Orthorhombic CaSc2TiO6 from first principles

This crystal was modelled from BaSc2TiO6 (Pmn21; itself made from GdScO3 by substitution) by replacing Ba by Ca.

Structure relaxed by PBEsol in the program VASP. Also run on that structure: the hybrid HSE06 (VASP) and PBE+U (Quantum ESPRESSO; U = 2 eV on Ti 3d with atomic projectors).

Computing times, on virtual CPUs of a shared server
Method | k-points | One run
PBEsol (VASP) | 6×6×6 | not given
PBE+U (Quantum ESPRESSO) | 6×6×6 | 6.3 min on 1 CPU
r2SCAN (VASP) | 6×6×6 | not given
HSE06 (VASP) | 3×3×3 | not given
One run is the wall time to compute the 10-atom cell from scratch, at fixed geometry with those k-points, plus any analysis of its bands, orbitals and charges, which differs between methods.

A machine-learned potential finds that this structure, once disturbed, distorts and gains at least 6 meV per atom. A static permittivity above about 25 can be sensitive to the pseudopotential for Ti. Programs then differ by 10 to 40%, and two that agree can share an error.

data_CaSc2TiO6
_symmetry_space_group_name_H-M 'Imm2'
_symmetry_Int_Tables_number 44
_cell_length_a 5.689
_cell_length_b 8.026
_cell_length_c 5.27
_cell_angle_alpha 90
_cell_angle_beta 90
_cell_angle_gamma 90
loop_
_atom_site_label
_atom_site_fract_x
_atom_site_fract_y
_atom_site_fract_z
O1 0.2774 0.1614 0.0275
O2 0 0.5 0.0182
O3 0 0 0.3813
Sc1 0 0.2333 0.2599
Ti1 0.5 0 0.1773
Ca1 0 0 0.7934

Ca has 5 O at 2.17 to 2.39 Å; Sc has 6 O at 1.98 to 2.49 Å; Ti has 5 O at 1.80 to 1.98 Å.

At 0 K, PBEsol finds it unstable against strain.

Property | Method and value
Band gap (eV) | PBEsol gives 2.80, HSE06 gives 4.54, PBE+U gives 3.12
Formation energy (eV/atom) | PBEsol gives −3.324
Volume per atom (Å³) | PBEsol gives 12.03
Mean static permittivity | PBEsol gives 28.3
Mean electronic permittivity | PBEsol gives 4.73
Highest TO phonon at Γ (cm⁻¹) | PBEsol gives 700

In PBEsol the gap is indirect; the valence edge is mainly O p; the conduction edge is mainly Ti d.